Crystal record: SrSnO2 (P21/m)

SrSnO2 was modelled from PbSnO2 (P21/m; itself made from PbO by substitution) by replacing Pb by Sr.

How was it computed?
The geometry is from rev-vdW-DF2 (VASP, 520 eV cutoff) under symmetry constraints. Single-point runs followed with the hybrid HSE06@PBE (GPAW) and r2SCAN (VASP).

Computing times, on virtual CPUs of a shared server
Method | k-points | One run
rev-vdW-DF2 (VASP) | 5×7×4 | not given
r2SCAN (VASP) | 5×7×4 | not given
HSE06@PBE (GPAW) | 3×4×2 | 3 min on 4 CPUs
One run is the wall time to compute the 8-atom cell from scratch, at fixed geometry with those k-points, plus any analysis of its bands, orbitals and charges, which differs between methods.

The cell's proportions changed by 61% as it relaxed. Relaxed with rev-vdW-DF2 (Quantum ESPRESSO) in place of rev-vdW-DF2 (VASP), this cell has proportions that differ by 3%, so its geometry is uncertain. The HSE06@PBE k-mesh misses a band edge, which was reached by a step of 0.15 eV along the rev-vdW-DF2 bands. In rev-vdW-DF2, the conduction edge lies off the points of symmetry and was only roughly located, which at times puts the electron mass 10% or more off.

Where are the atoms?
{"space_group": "P21/m (No. 11)", "abc_angstrom": [5.378, 4.43, 7.032], "angles": [90, 106.31, 90], "sites": [["O", "2e", 0.0126, 0.25, 0.1162], ["O", "2e", 0.3327, 0.75, 0.3523], ["Sn", "2e", 0.0432, 0.25, 0.8198], ["Sr", "2e", 0.5013, 0.25, 0.2919]]}

What does the calculation predict?
Band gap (eV): rev-vdW-DF2 gives 1.68, HSE06@PBE gives 2.60, r2SCAN gives 1.98
Formation energy (eV/atom): rev-vdW-DF2 gives −2.171
Volume per atom (Å³): rev-vdW-DF2 gives 20.10
Harmonic-mean electron mass (m_e): rev-vdW-DF2 gives 0.932, r2SCAN gives 0.939

In rev-vdW-DF2 the gap is indirect; the valence edge is mainly O p; the conduction edge is mainly O p, Sn p and Sr d. Local-orbital LDA in the program SIESTA disagrees on the volume per atom, giving 18.63 Å³.

What is known of its stability?
At 0 K, local-orbital LDA in the program SIESTA finds no imaginary vibration at the zone centre.